Relaxed structures: Sc9Al3N2

Hydrostatic pressure was applied to Sc9Al3N2. The atoms and the lattice relaxed at each pressure.

Sc9Al3N2 (P-3m1), relaxed in TM (VASP):
{"group": "P-3m1", "cell": {"a": 6.235, "c": 7.649}, "sites": [["Al", "1a", 0, 0, 0], ["Al", "2d", "1/3", "2/3", 0.665], ["N", "2d", "1/3", "2/3", 0.1653], ["Sc", "3e", 0, 0.5, 0], ["Sc", "6i", 0.1689, 0.3378, 0.3304]]}

Sc9Al3N2 (P-3m1), at 4 GPa, relaxed in r2SCAN (VASP):
{"group": "P-3m1", "cell": {"a": 6.176, "c": 7.579}, "sites": [["Al", "1a", 0, 0, 0], ["Al", "2d", "1/3", "2/3", 0.6647], ["N", "2d", "1/3", "2/3", 0.1656], ["Sc", "3e", 0, 0.5, 0], ["Sc", "6i", 0.1685, 0.337, 0.3308]]}

Sc9Al3N2 (P-3m1), at 4 GPa, relaxed in PBEsol (Quantum ESPRESSO):
{"group": "P-3m1", "cell": {"a": 6.11, "c": 7.491}, "sites": [["Al", "1a", 0, 0, 0], ["Al", "2d", "1/3", "2/3", 0.6657], ["N", "2d", "1/3", "2/3", 0.1667], ["Sc", "3e", 0, 0.5, 0], ["Sc", "6i", 0.1687, 0.3374, 0.331]]}

Sc9Al3N2 (P-3m1), at 4 GPa, relaxed in TM (VASP):
{"group": "P-3m1", "cell": {"a": 6.153, "c": 7.55}, "sites": [["Al", "1a", 0, 0, 0], ["Al", "2d", "1/3", "2/3", 0.6653], ["N", "2d", "1/3", "2/3", 0.1667], ["Sc", "3e", 0, 0.5, 0], ["Sc", "6i", 0.1679, 0.3358, 0.3316]]}

Sc9Al3N2 (P-3m1), at 8 GPa, relaxed in r2SCAN (VASP):
{"group": "P-3m1", "cell": {"a": 6.105, "c": 7.489}, "sites": [["Al", "1a", 0, 0, 0], ["Al", "2d", "1/3", "2/3", 0.665], ["N", "2d", "1/3", "2/3", 0.1667], ["Sc", "3e", 0, 0.5, 0], ["Sc", "6i", 0.1679, 0.3357, 0.3318]]}

Sc9Al3N2 (P-3m1), at 8 GPa, relaxed in PBEsol (Quantum ESPRESSO):
{"group": "P-3m1", "cell": {"a": 6.04, "c": 7.403}, "sites": [["Al", "1a", 0, 0, 0], ["Al", "2d", "1/3", "2/3", 0.6659], ["N", "2d", "1/3", "2/3", 0.1678], ["Sc", "3e", 0, 0.5, 0], ["Sc", "6i", 0.168, 0.336, 0.3321]]}

Sc9Al3N2 (P-3m1), at 8 GPa, relaxed in TM (VASP):
{"group": "P-3m1", "cell": {"a": 6.082, "c": 7.467}, "sites": [["Al", "1a", 0, 0, 0], ["Al", "2d", "1/3", "2/3", 0.6656], ["N", "2d", "1/3", "2/3", 0.1675], ["Sc", "3e", 0, 0.5, 0], ["Sc", "6i", 0.1676, 0.3353, 0.3324]]}

Sc9Al3N2 (P-3m1), at 12 GPa, relaxed in r2SCAN (VASP):
{"group": "P-3m1", "cell": {"a": 6.041, "c": 7.409}, "sites": [["Al", "1a", 0, 0, 0], ["Al", "2d", "1/3", "2/3", 0.6653], ["N", "2d", "1/3", "2/3", 0.1677], ["Sc", "3e", 0, 0.5, 0], ["Sc", "6i", 0.1673, 0.3346, 0.3327]]}

Sc9Al3N2 (P-3m1), at 12 GPa, relaxed in PBEsol (Quantum ESPRESSO):
{"group": "P-3m1", "cell": {"a": 5.979, "c": 7.325}, "sites": [["Al", "1a", 0, 0, 0], ["Al", "2d", "1/3", "2/3", 0.6662], ["N", "2d", "1/3", "2/3", 0.1688], ["Sc", "3e", 0, 0.5, 0], ["Sc", "6i", 0.1674, 0.3348, 0.333]]}

Sc9Al3N2 (P-3m1), at 16 GPa, relaxed in r2SCAN (VASP):
{"group": "P-3m1", "cell": {"a": 5.985, "c": 7.337}, "sites": [["Al", "1a", 0, 0, 0], ["Al", "2d", "1/3", "2/3", 0.6656], ["N", "2d", "1/3", "2/3", 0.1688], ["Sc", "3e", 0, 0.5, 0], ["Sc", "6i", 0.1668, 0.3336, 0.3335]]}

Sc9Al3N2 (P-3m1), at 16 GPa, relaxed in PBEsol (Quantum ESPRESSO):
{"group": "P-3m1", "cell": {"a": 5.924, "c": 7.255}, "sites": [["Al", "1a", 0, 0, 0], ["Al", "2d", "1/3", "2/3", 0.6664], ["N", "2d", "1/3", "2/3", 0.1698], ["Sc", "3e", 0, 0.5, 0], ["Sc", "6i", 0.1668, 0.3336, 0.3338]]}

Sc9Al3N2 (P-3m1), at 16 GPa, relaxed in TM (VASP):
{"group": "P-3m1", "cell": {"a": 5.967, "c": 7.313}, "sites": [["Al", "1a", 0, 0, 0], ["Al", "2d", "1/3", "2/3", 0.6661], ["N", "2d", "1/3", "2/3", 0.1697], ["Sc", "3e", 0, 0.5, 0], ["Sc", "6i", 0.1665, 0.333, 0.334]]}
